Crystal record: In3GaO (Pm-3m)

This crystal was built from Y3GaO (Pm-3m) by replacing Y by In.

PBEsol: plane-wave DFT (VASP), gave the structure
MACE-MPA-0: machine-learned potential, relaxed for itself
r2SCAN: meta-GGA DFT (VASP), relaxed for itself
TM: meta-GGA DFT (VASP), relaxed for itself

Computing times, on virtual CPUs of a shared Intel Xeon server
Method | k-points | One run
PBEsol (VASP) | 9×9×9 | 65 s on 1 CPU
r2SCAN (VASP) | 9×9×9 | 32 s on 6 CPUs
TM (VASP) | 9×9×9 | 45 s on 6 CPUs
sX-LDA (VASP) | 5×5×5 | 7.1 min on 16 CPUs
MACE-MPA-0 | n/a | under 1 s on 1 CPU
One run is the wall time to compute the 5-atom cell from scratch, at fixed geometry with those k-points, plus any analysis of its bands, orbitals and charges, which differs between methods.

A machine-learned potential finds that this structure, once disturbed, distorts and gains at least 238 meV per atom. TM is Tao and Mo's meta-GGA, which comes from an expansion of the density matrix. The density of states is a broadened average over interpolated bands, and can be 20% or more from the value at the Fermi level itself.

Property | PBEsol | MACE-MPA-0 | r2SCAN | TM
Formation energy (eV/atom) | −0.163 | −0.348 | −0.157 | −0.179
Volume per atom (Å³) | 21.22 | 20.91 | 21.57 | 20.64
Bulk modulus (GPa) | n/a | 33 | n/a | n/a
Density of states at E_F (states/eV per atom) | 0.58 | n/a | 0.54 | 0.54
Highest phonon at Γ (cm⁻¹) | n/a | 190 | 143 | n/a

It has no band gap in PBEsol.

At 0 K, PBEsol finds almost no stiffness against one strain.

The crystal is cubic (Pm-3m). Its primitive cell in POSCAR format:
In3GaO
1.0
4.7345 0 0
0 4.7345 0
0 0 4.7345
O Ga In
1 1 3
Direct
0.5 0.5 0.5
0 0 0
0 0.5 0.5
0.5 0 0.5
0.5 0.5 0